Relaxed structures: TeSe2

In TeSe2, a fraction x of the Te atoms was replaced by Po. Every composition used one cell of 12 atoms with 4 of these sites, and the atoms and the lattice relaxed.

TeSe2 (C2/m), relaxed in r2SCAN+D3(BJ) (our DFT code):
{"group": "C2/m", "cell": {"a": 6.814, "b": 3.941, "c": 12.543, "beta": 100.3}, "sites": [["Se", "4i", 0.1222, 0, 0.3652], ["Se", "4i", 0.211, 0.5, 0.1348], ["Te", "2a", 0, 0, 0], ["Te", "2d", 0, 0.5, 0.5]]}

TeSe2 (C2/m), relaxed in rVV10 (our DFT code):
{"group": "C2/m", "cell": {"a": 6.99, "b": 4.045, "c": 12.317, "beta": 100.76}, "sites": [["Se", "4i", 0.1204, 0, 0.3593], ["Se", "4i", 0.2126, 0.5, 0.1407], ["Te", "2a", 0, 0, 0], ["Te", "2d", 0, 0.5, 0.5]]}

TeSe2 (C2/m), relaxed in vdW-DF2 (VASP):
{"group": "C2/m", "cell": {"a": 7.202, "b": 4.168, "c": 12.854, "beta": 100.56}, "sites": [["Se", "4i", 0.122, 0, 0.3645], ["Se", "4i", 0.2108, 0.5, 0.1356], ["Te", "2a", 0, 0, 0], ["Te", "2d", 0, 0.5, 0.5]]}

TeSe2 (C2/m), relaxed in r2SCAN+rVV10 (VASP):
{"group": "C2/m", "cell": {"a": 6.822, "b": 3.945, "c": 12.57, "beta": 100.28}, "sites": [["Se", "4i", 0.1222, 0, 0.3652], ["Se", "4i", 0.211, 0.5, 0.1348], ["Te", "2a", 0, 0, 0], ["Te", "2d", 0, 0.5, 0.5]]}

TeSe2 (C2/m), relaxed in LDA (CP2K):
{"group": "C2/m", "cell": {"a": 6.803, "b": 3.936, "c": 11.857, "beta": 100.84}, "sites": [["Se", "4i", 0.1192, 0, 0.3561], ["Se", "4i", 0.2139, 0.5, 0.144], ["Te", "2a", 0, 0, 0], ["Te", "2d", 0, 0.5, 0.5]]}

PoTe3Se8 (P2/m), relaxed in rVV10 (our DFT code):
{"group": "P2/m", "cell": {"a": 7.039, "b": 4.074, "c": 12.342, "beta": 100.66}, "sites": [["Po", "1a", 0, 0, 0], ["Se", "2m", 0.1207, 0, 0.361], ["Se", "2m", 0.2937, 0, 0.8587], ["Se", "2n", 0.2194, 0.5, 0.1426], ["Se", "2n", 0.3785, 0.5, 0.6388], ["Te", "1e", 0.5, 0.5, 0], ["Te", "1f", 0, 0.5, 0.5], ["Te", "1g", 0.5, 0, 0.5]]}

PoTe3Se8 (P2/m), relaxed in vdW-DF2 (VASP):
{"group": "P2/m", "cell": {"a": 7.248, "b": 4.195, "c": 12.88, "beta": 100.59}, "sites": [["Po", "1a", 0, 0, 0], ["Se", "2m", 0.1218, 0, 0.3655], ["Se", "2m", 0.2944, 0, 0.8637], ["Se", "2n", 0.2167, 0.5, 0.1373], ["Se", "2n", 0.3768, 0.5, 0.6339], ["Te", "1e", 0.5, 0.5, 0], ["Te", "1f", 0, 0.5, 0.5], ["Te", "1g", 0.5, 0, 0.5]]}

PoTeSe4 (P2/m), relaxed in rVV10 (our DFT code):
{"group": "P2/m", "cell": {"a": 7.087, "b": 4.1, "c": 12.36, "beta": 100.78}, "sites": [["Po", "1e", 0.5, 0.5, 0], ["Po", "1f", 0, 0.5, 0.5], ["Se", "2m", 0.1268, 0, 0.3587], ["Se", "2m", 0.2811, 0, 0.8581], ["Se", "2n", 0.2059, 0.5, 0.1394], ["Se", "2n", 0.3858, 0.5, 0.64], ["Te", "1a", 0, 0, 0], ["Te", "1g", 0.5, 0, 0.5]]}

PoTeSe4 (P2/m), relaxed in vdW-DF2 (VASP):
{"group": "P2/m", "cell": {"a": 7.289, "b": 4.217, "c": 12.941, "beta": 100.61}, "sites": [["Po", "1e", 0.5, 0.5, 0], ["Po", "1f", 0, 0.5, 0.5], ["Se", "2m", 0.1274, 0, 0.3642], ["Se", "2m", 0.2838, 0, 0.8638], ["Se", "2n", 0.2053, 0.5, 0.1344], ["Se", "2n", 0.383, 0.5, 0.6347], ["Te", "1a", 0, 0, 0], ["Te", "1g", 0.5, 0, 0.5]]}

PoTeSe4 (P2/m), relaxed in r2SCAN+rVV10 (VASP):
{"group": "P2/m", "cell": {"a": 6.915, "b": 4.002, "c": 12.631, "beta": 100.27}, "sites": [["Po", "1e", 0.5, 0.5, 0], ["Po", "1f", 0, 0.5, 0.5], ["Se", "2m", 0.1282, 0, 0.3642], ["Se", "2m", 0.2825, 0, 0.864], ["Se", "2n", 0.2037, 0.5, 0.1338], ["Se", "2n", 0.3838, 0.5, 0.6346], ["Te", "1a", 0, 0, 0], ["Te", "1g", 0.5, 0, 0.5]]}

PoTeSe4 (P2/m), relaxed in LDA (CP2K):
{"group": "P2/m", "cell": {"a": 6.91, "b": 4.0, "c": 11.877, "beta": 100.93}, "sites": [["Po", "1e", 0.5, 0.5, 0], ["Po", "1f", 0, 0.5, 0.5], ["Se", "2m", 0.126, 0, 0.355], ["Se", "2m", 0.2796, 0, 0.8545], ["Se", "2n", 0.2057, 0.5, 0.1429], ["Se", "2n", 0.3876, 0.5, 0.643], ["Te", "1a", 0, 0, 0], ["Te", "1g", 0.5, 0, 0.5]]}

Po3TeSe8 (P2/m), relaxed in rVV10 (our DFT code):
{"group": "P2/m", "cell": {"a": 7.132, "b": 4.125, "c": 12.406, "beta": 100.88}, "sites": [["Po", "1a", 0, 0, 0], ["Po", "1e", 0.5, 0.5, 0], ["Po", "1f", 0, 0.5, 0.5], ["Se", "2m", 0.1265, 0, 0.3602], ["Se", "2m", 0.2867, 0, 0.8574], ["Se", "2n", 0.2132, 0.5, 0.1417], ["Se", "2n", 0.3851, 0.5, 0.6384], ["Te", "1g", 0.5, 0, 0.5]]}

Po3TeSe8 (P2/m), relaxed in vdW-DF2 (VASP):
{"group": "P2/m", "cell": {"a": 7.332, "b": 4.242, "c": 12.979, "beta": 100.71}, "sites": [["Po", "1a", 0, 0, 0], ["Po", "1e", 0.5, 0.5, 0], ["Po", "1f", 0, 0.5, 0.5], ["Se", "2m", 0.1271, 0, 0.3654], ["Se", "2m", 0.2885, 0, 0.8633], ["Se", "2n", 0.2112, 0.5, 0.1364], ["Se", "2n", 0.3826, 0.5, 0.6334], ["Te", "1g", 0.5, 0, 0.5]]}

PoSe2 (C2/m), relaxed in r2SCAN+D3(BJ) (our DFT code):
{"group": "C2/m", "cell": {"a": 7.011, "b": 4.053, "c": 12.66, "beta": 100.53}, "sites": [["Po", "2a", 0, 0, 0], ["Po", "2d", 0, 0.5, 0.5], ["Se", "4i", 0.1219, 0, 0.3646], ["Se", "4i", 0.2113, 0.5, 0.1353]]}

PoSe2 (C2/m), relaxed in rVV10 (our DFT code):
{"group": "C2/m", "cell": {"a": 7.17, "b": 4.149, "c": 12.461, "beta": 100.93}, "sites": [["Po", "2a", 0, 0, 0], ["Po", "2d", 0, 0.5, 0.5], ["Se", "4i", 0.12, 0, 0.3596], ["Se", "4i", 0.2129, 0.5, 0.1407]]}

PoSe2 (C2/m), relaxed in vdW-DF2 (VASP):
{"group": "C2/m", "cell": {"a": 7.376, "b": 4.266, "c": 13.004, "beta": 100.78}, "sites": [["Po", "2a", 0, 0, 0], ["Po", "2d", 0, 0.5, 0.5], ["Se", "4i", 0.1218, 0, 0.3647], ["Se", "4i", 0.2112, 0.5, 0.1354]]}

PoSe2 (C2/m), relaxed in r2SCAN+rVV10 (VASP):
{"group": "C2/m", "cell": {"a": 7.009, "b": 4.051, "c": 12.685, "beta": 100.52}, "sites": [["Po", "2a", 0, 0, 0], ["Po", "2d", 0, 0.5, 0.5], ["Se", "4i", 0.1218, 0, 0.3647], ["Se", "4i", 0.2113, 0.5, 0.1353]]}

PoSe2 (C2/m), relaxed in LDA (CP2K):
{"group": "C2/m", "cell": {"a": 7.014, "b": 4.055, "c": 11.946, "beta": 101.13}, "sites": [["Po", "2a", 0, 0, 0], ["Po", "2d", 0, 0.5, 0.5], ["Se", "4i", 0.1191, 0, 0.356], ["Se", "4i", 0.214, 0.5, 0.144]]}
